Relaxed structures: CaO

In CaO, every Ca atom was replaced by Zn, Sr or Pb. Each began in the structure of CaO, and the atoms and the lattice relaxed within its symmetry.

CaO (Fm-3m), relaxed in LDA (Quantum ESPRESSO):
{"group": "Fm-3m", "cell": {"a": 4.71}, "sites": [["Ca", "4a", 0, 0, 0], ["O", "4b", 0, 0, 0.5]]}

ZnO (Fm-3m), relaxed in LDA (Quantum ESPRESSO):
{"group": "Fm-3m", "cell": {"a": 4.217}, "sites": [["O", "4b", 0, 0, 0.5], ["Zn", "4a", 0, 0, 0]]}

SrO (Fm-3m), relaxed in LDA (Quantum ESPRESSO):
{"group": "Fm-3m", "cell": {"a": 5.066}, "sites": [["O", "4b", 0, 0, 0.5], ["Sr", "4a", 0, 0, 0]]}

PbO (Fm-3m), unstable to distortion according to a learned potential, relaxed in LDA (Quantum ESPRESSO):
{"group": "Fm-3m", "cell": {"a": 5.12}, "sites": [["O", "4b", 0, 0, 0.5], ["Pb", "4a", 0, 0, 0]]}
